Relaxed structures: VCoSi

Films of VCoSi with (11-20) faces were cut to different thicknesses. Each has the bulk's composition, and bare surfaces. Indices refer to the conventional cell of the ordered crystal (R-3m). The in-plane lattice was held at the bulk's, and all atoms relaxed.

The (11-20) surface of VCoSi (R-3m), 3.7 Å film, relaxed in r2SCAN (doubtful: the cells may be in different spin or electronic states, so their differences needn't come from the stated change):
12
Lattice="6.9104 -0.0049 0 -2.0272 6.1651 0 0 0 14.8659" pbc="T T F"
V 3.649 2.177 6.312
V 1.235 3.984 6.312
Co -1.014 3.083 6.586
Si 5.566 0.828 6.82
Si -0.683 5.332 6.82
Co 3.455 -0.002 6.956
Co 2.442 3.08 7.91
Si 0.331 2.249 8.046
Si 4.553 3.911 8.046
Co 0 0 8.279
V 2.248 0.901 8.554
V 2.635 5.259 8.554

The (11-20) surface of VCoSi (R-3m), 3.7 Å film, relaxed in PBEsol:
12
Lattice="6.8961 -0.0005 0 -2.0191 6.1403 0 0 0 14.8659" pbc="T T F"
V 3.641 2.183 6.325
V 1.236 3.957 6.325
Co -1.01 3.07 6.575
Si 5.562 0.819 6.802
Si -0.685 5.321 6.802
Co 3.448 0 6.942
Co 2.438 3.07 7.924
Si 0.324 2.251 8.064
Si 4.553 3.889 8.064
Co 0 0 8.291
V 2.246 0.887 8.541
V 2.631 5.253 8.541

The (11-20) surface of VCoSi (R-3m), 5.6 Å film, spin-polarized, relaxed in r2SCAN:
18
Lattice="6.9104 -0.0049 0 -2.0272 6.1651 0 0 0 16.7318" pbc="T T F"
V 3.642 2.39 6.34
V 1.241 3.77 6.34
Co 3.455 -0.002 6.647
Co -1.014 3.083 6.552
Si 5.661 0.839 6.665
Si -0.778 5.321 6.665
Co 0 0 8.366
V 2.285 0.803 8.366
Si 0.161 2.354 8.366
Co 2.442 3.08 8.366
Si 4.722 3.806 8.366
V 2.599 5.357 8.366
Co 3.455 -0.002 10.085
Si 5.661 0.839 10.067
Si -0.778 5.321 10.067
Co -1.014 3.083 10.18
V 3.642 2.39 10.392
V 1.241 3.77 10.392

The (11-20) surface of VCoSi (R-3m), 5.6 Å film, spin-polarized, relaxed in PBEsol:
18
Lattice="6.8961 -0.0005 0 -2.0191 6.1403 0 0 0 16.7318" pbc="T T F"
V 3.629 2.373 6.374
V 1.248 3.767 6.374
Co -1.01 3.07 6.559
Co 3.448 0 6.674
Si 5.63 0.849 6.684
Si -0.753 5.291 6.684
Co 0 0 8.366
V 2.283 0.808 8.366
Si 0.175 2.371 8.366
Co 2.438 3.07 8.366
Si 4.702 3.769 8.366
V 2.594 5.332 8.366
Si 5.63 0.849 10.048
Si -0.753 5.291 10.048
Co 3.448 0 10.058
Co -1.01 3.07 10.173
V 3.629 2.373 10.357
V 1.248 3.767 10.357

The (11-20) surface of VCoSi (R-3m), 7.5 Å film, spin-polarized, relaxed in r2SCAN (doubtful):
24
Lattice="6.9104 -0.0049 0 -2.0272 6.1651 0 0 0 18.5977" pbc="T T F"
V 3.655 2.401 6.361
V 1.228 3.759 6.361
Co 3.455 -0.002 6.595
Si 5.685 0.839 6.616
Co -1.014 3.083 6.572
Si -0.801 5.322 6.616
Co 0 0 8.331
V 2.265 0.778 8.29
V 2.618 5.382 8.29
Si 0.138 2.336 8.411
Si 4.745 3.824 8.411
Co 2.442 3.08 8.456
Co 3.455 -0.002 10.142
Si 5.759 0.741 10.187
Si -0.876 5.419 10.187
V 3.632 2.3 10.307
Co -1.014 3.083 10.266
V 1.251 3.86 10.307
Co 0 0 12.025
Si 0.212 2.239 11.982
Co 2.442 3.08 12.003
Si 4.671 3.921 11.982
V 2.242 0.676 12.237
V 2.642 5.484 12.237

The (11-20) surface of VCoSi (R-3m), 7.5 Å film, spin-polarized, relaxed in PBEsol:
24
Lattice="6.8961 -0.0005 0 -2.0191 6.1403 0 0 0 18.5977" pbc="T T F"
V 3.64 2.394 6.4
V 1.237 3.746 6.4
Co 3.448 0 6.627
Si 5.645 0.853 6.643
Co -1.01 3.07 6.593
Si -0.768 5.287 6.643
Co 0 0 8.326
V 2.267 0.783 8.295
V 2.61 5.357 8.295
Si 0.153 2.341 8.418
Co 2.438 3.07 8.439
Si 4.724 3.799 8.418
Co 3.448 0 10.158
Si 5.734 0.729 10.18
Si -0.857 5.411 10.18
V 3.619 2.287 10.303
Co -1.01 3.07 10.272
V 1.258 3.853 10.303
Co 0 0 12.005
Si 0.242 2.217 11.955
Co 2.438 3.07 11.971
Si 4.635 3.923 11.955
V 2.247 0.676 12.198
V 2.63 5.464 12.198
